Relaxed structures: NiI2

A uniaxial stress strained NiI2 along [100]. Positive strain is tensile. The atoms and the rest of the lattice relaxed, so that the only stress is the imposed one.

NiI2 (C2/m), -0.8% uniaxial strain along [100], spin-polarized, relaxed in rVV10:
{"group": "C2/m", "cell": {"a": 6.835, "b": 3.998, "c": 6.484, "beta": 90.46}, "sites": [["I", "4i", 0.1688, 0.5, 0.2383], ["Ni", "2a", 0, 0, 0]]}

NiI2 (C2/m), -1.6% uniaxial strain along [100], spin-polarized, relaxed in rVV10:
{"group": "C2/m", "cell": {"a": 6.78, "b": 4.007, "c": 6.501, "beta": 90.73}, "sites": [["I", "4i", 0.1695, 0.5, 0.2384], ["Ni", "2a", 0, 0, 0]]}

NiI2 (C2/m), -2.4% uniaxial strain along [100], spin-polarized, relaxed in rVV10:
{"group": "C2/m", "cell": {"a": 6.725, "b": 4.017, "c": 6.517, "beta": 91.04}, "sites": [["I", "4i", 0.1702, 0.5, 0.2384], ["Ni", "2a", 0, 0, 0]]}

NiI2 (C2/m), -2.4% uniaxial strain along [100], other dimensions held, spin-polarized, relaxed in rVV10:
{"group": "C2/m", "cell": {"a": 6.724, "b": 3.99, "c": 6.469, "beta": 90.17}, "sites": [["I", "4i", 0.1673, 0.5, 0.2402], ["Ni", "2a", 0, 0, 0]]}
